Relaxed structures: CuWO4

In CuWO4, one Cu atom in 4 was replaced by Sc or Rh. All runs used one cell of 24 atoms, in which the atoms and the lattice relaxed.

Sc substituting for Cu in CuWO4 (P-1), 1 in 4, spin-polarized, not the ground state, relaxed in r2SCAN:
24
Lattice="-4.5442 4.9383 0.0821 4.923 4.8947 -0.1688 4.1551 -0.1147 -5.8774" pbc="T T T"
O 7.841 5.117 -5.399
O 5.831 6.946 -5.36
O 5.657 2.065 -5.271
O 3.063 5.089 -5.303
W 2.091 3.585 -4.862
W 6.827 3.595 -4.949
Sc -0.157 5.997 -3.953
Cu 4.598 6.062 -4.005
O 3.474 7.705 -3.851
O 3.282 2.782 -3.8
O 5.69 4.363 -3.76
O 0.964 4.302 -3.601
O 3.589 5.375 -2.295
O 1.162 6.863 -2.28
O -1.135 5.321 -2.18
O 1.074 1.996 -2.097
Cu 4.682 3.686 -2.07
Cu -0.051 3.604 -1.935
W 2.394 6.153 -1.176
W -2.246 6.163 -0.999
O -1.344 2.796 -0.668
O -1.11 7.705 -0.684
O 1.513 4.642 -0.626
O -3.282 4.706 -0.446

Sc substituting for Cu in CuWO4 (P-1), 1 in 4, spin-polarized, not the ground state, relaxed in PBEsol:
24
Lattice="-4.5142 4.9302 0.1245 4.8806 4.8767 -0.2021 4.1697 -0.1259 -5.8999" pbc="T T T"
O 7.819 5.103 -5.45
O 5.819 6.907 -5.389
O 5.64 2.039 -5.313
O 3.079 5.091 -5.303
W 6.791 3.574 -5
W 2.085 3.574 -4.87
Cu 4.582 6.036 -4.03
Sc -0.13 6.002 -3.913
O 3.483 7.671 -3.86
O 3.293 2.784 -3.799
O 5.666 4.353 -3.801
O 0.973 4.295 -3.599
O 3.584 5.336 -2.306
O 1.164 6.847 -2.277
O -1.11 5.301 -2.16
O 1.057 1.985 -2.104
Cu 4.67 3.659 -2.096
Cu -0.039 3.594 -1.933
W 2.408 6.125 -1.175
W -2.213 6.143 -0.967
O -1.096 7.688 -0.66
O -1.316 2.792 -0.643
O 1.489 4.608 -0.641
O -3.263 4.665 -0.439

Sc substituting for Cu in CuWO4 (P-1), 1 in 4, spin-polarized, not the ground state, relaxed in r2SCAN0:
24
Lattice="-4.5382 4.9151 0.0647 4.9168 4.8727 -0.1681 4.1392 -0.1034 -5.8509" pbc="T T T"
O 7.839 5.092 -5.397
O 5.808 6.919 -5.357
O 3.025 5.055 -5.275
O 5.629 2.069 -5.229
W 6.818 3.594 -4.948
W 2.056 3.568 -4.836
Cu 4.59 6.048 -4.015
Sc -0.165 5.994 -3.927
O 3.466 7.679 -3.874
O 3.222 2.764 -3.795
O 5.699 4.417 -3.837
O 0.917 4.255 -3.579
O 3.591 5.452 -2.368
O 1.179 6.754 -2.306
O -1.155 5.266 -2.16
O 1.058 2.012 -2.046
Cu -0.078 3.595 -1.93
Cu 4.776 3.724 -1.923
W 2.408 6.113 -1.222
W -2.256 6.141 -0.994
O -1.361 2.799 -0.679
O 1.561 4.592 -0.675
O -1.137 7.61 -0.669
O -3.277 4.702 -0.414

Rh substituting for Cu in CuWO4 (P-1), 1 in 4, spin-polarized, not the ground state, relaxed in r2SCAN:
24
Lattice="-4.4788 4.9677 0.1344 4.773 4.857 -0.2214 4.1291 -0.1491 -5.9116" pbc="T T T"
O 7.736 5.097 -5.426
O 5.676 6.894 -5.434
O 5.534 1.959 -5.33
O 3.04 5.072 -5.34
W 6.706 3.542 -5.013
W 2.032 3.585 -4.877
Cu 4.493 6.003 -4.05
O 3.235 2.743 -3.855
O 3.405 7.666 -3.857
O 5.562 4.293 -3.829
Rh -0.136 6.068 -3.758
O 0.936 4.374 -3.635
O 3.498 5.322 -2.323
O 1.096 6.839 -2.312
O -1.144 5.319 -2.178
O 1.027 1.994 -2.142
Cu 4.564 3.628 -2.121
Cu -0.051 3.629 -1.937
W 2.358 6.131 -1.185
W -2.261 6.165 -0.96
O -1.306 2.813 -0.653
O 1.463 4.609 -0.642
O -1.14 7.708 -0.649
O -3.244 4.655 -0.476

Rh substituting for Cu in CuWO4 (P-1), 1 in 4, spin-polarized, not the ground state, relaxed in r2SCAN0:
24
Lattice="-4.4811 4.9322 0.0949 4.7837 4.831 -0.2001 4.0979 -0.1324 -5.8634" pbc="T T T"
O 7.741 5.066 -5.372
O 5.664 6.866 -5.388
O 5.507 1.948 -5.251
O 2.998 5.029 -5.307
W 6.71 3.544 -4.974
W 2.016 3.563 -4.837
Cu 4.49 5.985 -4.039
O 5.566 4.334 -3.866
O 3.388 7.624 -3.86
O 3.199 2.724 -3.84
Rh -0.161 6.028 -3.751
O 0.896 4.328 -3.599
O 3.499 5.397 -2.375
O 1.099 6.73 -2.328
O -1.169 5.263 -2.171
O 1.014 2.015 -2.09
Cu 4.614 3.657 -1.987
Cu -0.088 3.615 -1.948
W 2.349 6.096 -1.227
W -2.294 6.131 -0.97
O -1.331 2.809 -0.675
O 1.514 4.57 -0.668
O -1.176 7.61 -0.638
O -3.237 4.638 -0.461
